Relaxed structures: Zr4NbC2N3

The amount of Sn in Zr4NbC2N3 was varied, by putting it in place of one Zr atom (site 2 of 4) in cells of 40 and 10 atoms. In each cell the atoms and the lattice relaxed.

Zr4NbC2N3 (R3m), relaxed in PBEsol:
{"group": "R3m", "cell": {"a": 3.238, "c": 39.321}, "sites": [["C", "3a", 0, 0, 0.0025], ["C", "3a", 0, 0, 0.5986], ["N", "3a", 0, 0, 0.1972], ["N", "3a", 0, 0, 0.4031], ["N", "3a", 0, 0, 0.7985], ["Nb", "3a", 0, 0, 0.1015], ["Zr", "3a", 0, 0, 0.3004], ["Zr", "3a", 0, 0, 0.497], ["Zr", "3a", 0, 0, 0.7018], ["Zr", "3a", 0, 0, 0.8994]]}

Zr4NbC2N3 (R3m), relaxed in HSE06:
{"group": "R3m", "cell": {"a": 3.247, "c": 39.394}, "sites": [["C", "3a", 0, 0, 0.4016], ["C", "3a", 0, 0, 0.9974], ["N", "3a", 0, 0, 0.201], ["N", "3a", 0, 0, 0.5972], ["N", "3a", 0, 0, 0.8029], ["Nb", "3a", 0, 0, 0.8982], ["Zr", "3a", 0, 0, 0.1005], ["Zr", "3a", 0, 0, 0.2981], ["Zr", "3a", 0, 0, 0.5036], ["Zr", "3a", 0, 0, 0.6996]]}

Zr4NbC2N3 (R3m), relaxed in HISS:
{"group": "R3m", "cell": {"a": 3.243, "c": 39.321}, "sites": [["C", "3a", 0, 0, 0.0027], ["C", "3a", 0, 0, 0.5984], ["N", "3a", 0, 0, 0.1971], ["N", "3a", 0, 0, 0.4027], ["N", "3a", 0, 0, 0.7991], ["Nb", "3a", 0, 0, 0.1018], ["Zr", "3a", 0, 0, 0.3005], ["Zr", "3a", 0, 0, 0.4963], ["Zr", "3a", 0, 0, 0.7019], ["Zr", "3a", 0, 0, 0.8996]]}

Sn substituting for Zr (site 2 of 4) in Zr4NbC2N3 (R3m), 6.25% Sn, relaxed in r2SCAN:
40
Lattice="-3.2624 5.6507 0 -3.2643 -5.6518 -0.0013 3.2657 -1.8817 13.2725" pbc="T T T"
Zr -3.265 -1.889 1.273
Zr -4.88 0.946 1.276
Zr -1.64 0.952 1.288
Zr -3.254 3.749 1.288
C -3.262 -3.741 2.71
C -4.867 -0.96 2.71
C -1.656 -0.96 2.707
C -3.258 1.882 2.714
Sn -0.002 -0.005 3.847
Zr -1.63 -2.826 3.994
Zr -3.259 -0.004 3.994
Zr -1.626 2.824 4.014
N -1.627 -4.71 5.445
N -3.25 -1.88 5.411
N -0.01 -1.878 5.435
N -1.628 0.925 5.435
Zr -0.015 -3.78 6.8
Zr -1.628 -0.944 6.759
Zr 1.632 -0.92 6.76
Zr 0.023 1.868 6.76
N -1.624 2.826 7.875
N -1.627 -2.772 8.038
N -3.211 -0.029 8.038
N -0.048 -0.032 8.037
Nb -1.635 -4.715 9.149
Nb -3.4 -1.967 9.244
Nb 0.145 -1.963 9.248
Nb -1.624 1.101 9.248
N 0.021 -3.759 10.52
N 1.639 -0.96 10.523
N -1.625 -0.942 10.463
N -0.009 1.894 10.523
Zr 0.006 -0.001 11.847
Zr 0.005 -5.655 11.853
Zr -1.629 -2.825 11.853
Zr 1.643 -2.823 11.929
C -1.624 -4.709 13.17
C -3.25 -1.88 13.17
C 0 -1.883 13.174
C -1.628 0.935 13.174

Sn substituting for Zr (site 2 of 4) in Zr4NbC2N3 (R3m), 6.25% Sn, relaxed in PBEsol:
40
Lattice="-3.238 5.6084 0 -3.2396 -5.6094 -0.0005 3.2396 -1.8686 13.1611" pbc="T T T"
Zr -3.237 -1.873 1.259
Zr -4.843 0.939 1.268
Zr -1.627 0.942 1.272
Zr -3.233 3.722 1.272
C -3.237 -3.706 2.674
C -4.825 -0.956 2.674
C -1.647 -0.955 2.675
C -3.235 1.867 2.681
Sn 0.002 -0.003 3.813
Zr -1.617 -2.806 3.974
Zr -3.235 -0.004 3.974
Zr -1.615 2.803 3.978
N -1.611 -4.673 5.407
N -3.232 -1.87 5.366
N -0.005 -1.873 5.398
N -1.621 0.926 5.398
Zr -0.002 -3.744 6.738
Zr -1.619 -0.939 6.708
Zr 1.621 -0.935 6.698
Zr 0.004 1.865 6.698
N -1.615 2.803 7.888
N -1.613 -2.788 7.976
N -3.218 -0.009 7.976
N -0.021 -0.016 7.968
Nb -1.635 -4.687 9.133
Nb -3.31 -1.915 9.157
Nb 0.086 -1.908 9.167
Nb -1.607 1.022 9.167
N 0.004 -3.741 10.413
N -1.614 -0.936 10.361
N 1.627 -0.939 10.42
N 0.003 1.873 10.42
Zr 0.002 -5.612 11.755
Zr -1.618 -2.806 11.755
Zr 1.629 -2.802 11.787
Zr 0.005 -0.001 11.753
C -1.614 -4.675 13.061
C -3.23 -1.869 13.06
C 0.001 -1.871 13.062
C -1.616 0.931 13.062

Sn substituting for Zr (site 2 of 4) in Zr4NbC2N3 (R3m), 6.25% Sn, relaxed in HSE06:
40
Lattice="-3.2458 5.6218 0 -3.2476 -5.6229 0 3.2464 -1.8736 13.1953" pbc="T T T"
Zr -3.252 -1.881 1.271
Zr -4.857 0.94 1.269
Zr -1.633 0.947 1.284
Zr -3.239 3.728 1.284
C -3.246 -3.724 2.698
C -4.845 -0.955 2.698
C -1.649 -0.956 2.691
C -3.242 1.872 2.7
Sn -0.005 -0.007 3.831
Zr -1.623 -2.813 3.969
Zr -3.244 -0.005 3.969
Zr -1.618 2.81 3.997
N -1.625 -4.69 5.408
N -3.231 -1.869 5.378
N -0.009 -1.859 5.397
N -1.611 0.916 5.397
Zr -1.617 -6.53 6.731
Zr -3.215 -3.763 6.731
Zr -1.619 -0.938 6.718
Zr -0.022 -3.764 6.761
N -1.617 2.81 7.817
N -1.618 -2.741 7.992
N -3.179 -0.037 7.992
N -0.051 -0.033 7.994
Nb -1.61 -4.681 9.085
Nb -3.399 -1.966 9.194
Nb 0.151 -1.975 9.193
Nb -1.632 1.112 9.193
N -1.621 -0.94 10.405
N 0.028 -3.736 10.47
N 1.625 -0.972 10.461
N -0.026 1.888 10.461
Zr 0.001 -5.629 11.779
Zr -1.625 -2.813 11.779
Zr 0.002 -0.003 11.767
Zr 1.628 -2.812 11.874
C -1.621 -4.688 13.092
C -3.237 -1.873 13.096
C -0.007 -1.875 13.1
C -1.623 0.926 13.1

Sn substituting for Zr (site 2 of 4) in Zr4NbC2N3 (R3m), 6.25% Sn, relaxed in HISS:
40
Lattice="-3.2409 5.6133 0 -3.2419 -5.6139 -0.0019 3.2452 -1.8686 13.1745" pbc="T T T"
Zr -3.246 -1.878 1.271
Zr -4.848 0.939 1.268
Zr -1.63 0.946 1.283
Zr -3.233 3.723 1.283
C -3.241 -3.723 2.701
C -4.841 -0.951 2.701
C -1.642 -0.952 2.691
C -3.236 1.87 2.7
Sn -0.007 -0.008 3.815
Zr -1.619 -2.808 3.959
Zr -3.238 -0.003 3.959
Zr -1.616 2.805 3.993
N -1.621 -4.682 5.39
N -3.221 -1.864 5.369
N -0.01 -1.854 5.382
N -1.607 0.912 5.382
Zr -1.619 -6.509 6.72
Zr -3.202 -3.766 6.72
Zr -1.61 -0.934 6.698
Zr -0.029 -3.763 6.757
N -1.61 2.809 7.784
N -1.616 -2.725 7.972
N -3.164 -0.042 7.972
N -0.067 -0.043 7.974
Nb -1.62 -4.681 9.051
Nb -3.402 -1.968 9.18
Nb 0.174 -1.965 9.179
Nb -1.612 1.127 9.179
N 0.038 -3.724 10.447
N -1.611 -0.934 10.4
N 1.629 -0.973 10.451
N -0.024 1.891 10.451
Zr 0.005 -0.001 11.75
Zr 0.007 -5.618 11.76
Zr -1.617 -2.804 11.76
Zr 1.632 -2.804 11.867
C -1.612 -4.677 13.068
C -3.226 -1.866 13.075
C -0.002 -1.87 13.08
C -1.617 0.927 13.08

Sn substituting for Zr (site 2 of 4) in Zr4NbC2N3 (R3m), 25% Sn, relaxed in r2SCAN:
10
Lattice="-3.2872 0 0 1.6436 -2.8468 0 1.6436 0.9489 14.8766" pbc="T T T"
Zr 0 -1.898 1.047
C -1.644 -0.949 2.377
Sn 0 0 3.739
N 0 -1.898 7.085
Zr 1.644 -0.949 7.859
N 0 0 9.48
Nb 0 -1.898 10.664
N 1.644 -0.949 11.839
Zr 0 0 13.199
C 0 -1.898 14.533

Sn substituting for Zr (site 2 of 4) in Zr4NbC2N3 (R3m), 25% Sn, relaxed in PBEsol:
10
Lattice="-3.2587 0 0 1.6294 -2.8221 0 1.6294 0.9407 14.3912" pbc="T T T"
Zr 0 -1.881 1.1
C -1.629 -0.941 2.414
Sn 0 0 3.789
N 0 -1.881 6.681
Zr 1.629 -0.941 7.515
N 0 0 9.067
Nb 0 -1.881 10.262
N 1.629 -0.941 11.433
Zr 0 0 12.784
C 0 -1.881 14.105

Sn substituting for Zr (site 2 of 4) in Zr4NbC2N3 (R3m), 25% Sn, relaxed in HSE06:
10
Lattice="-3.2709 0 0 1.6355 -2.8327 0 1.6355 0.9442 14.9557" pbc="T T T"
Zr 0 -1.888 1.017
C -1.635 -0.944 2.341
Sn 0 0 3.697
N 0 -1.888 7.183
Zr 1.635 -0.944 7.946
N 0 0 9.568
Nb 0 -1.888 10.744
N 1.635 -0.944 11.912
Zr 0 0 13.259
C 0 -1.888 14.59

Sn substituting for Zr (site 2 of 4) in Zr4NbC2N3 (R3m), 25% Sn, relaxed in HISS:
10
Lattice="-3.2644 0 0 1.6322 -2.8271 0 1.6322 0.9424 14.9157" pbc="T T T"
Zr 0 -1.885 1.017
C -1.632 -0.942 2.342
Sn 0 0 3.682
N 0 -1.885 7.169
Zr 1.632 -0.942 7.913
N 0 0 9.543
Nb 0 -1.885 10.714
N 1.632 -0.942 11.878
Zr 0 0 13.226
C 0 -1.885 14.552
